Relaxed structures: Ta2Cr3Fe

In Ta2Cr3Fe, a fraction x of the Cr atoms was replaced by Mo. Every composition used one cell of 6 atoms with 3 of these sites, and the atoms and the lattice relaxed.

Ta2Cr2MoFe (C2/m), spin-polarized, relaxed in r2SCAN (VASP) (doubtful):
{"group": "C2/m", "cell": {"a": 8.505, "b": 4.926, "c": 5.04, "beta": 124.57}, "sites": [["Cr", "4f", 0.25, 0.25, 0.5], ["Fe", "2a", 0, 0, 0], ["Mo", "2c", 0, 0, 0.5], ["Ta", "4i", 0.1228, 0.5, 0.8715]]}

Ta2CrMo2Fe (C2/m), spin-polarized, relaxed in r2SCAN (VASP) (doubtful):
{"group": "C2/m", "cell": {"a": 8.667, "b": 5.059, "c": 5.096, "beta": 124.34}, "sites": [["Cr", "2c", 0, 0, 0.5], ["Fe", "2a", 0, 0, 0], ["Mo", "4f", 0.25, 0.25, 0.5], ["Ta", "4i", 0.125, 0.5, 0.8741]]}

Ta2Mo3Fe (R-3m), spin-polarized, relaxed in r2SCAN (VASP) (doubtful):
{"group": "R-3m", "cell": {"a": 5.131, "c": 12.774}, "sites": [["Fe", "3a", 0, 0, 0], ["Mo", "9d", 0, 0.5, 0.5], ["Ta", "6c", 0, 0, 0.375]]}
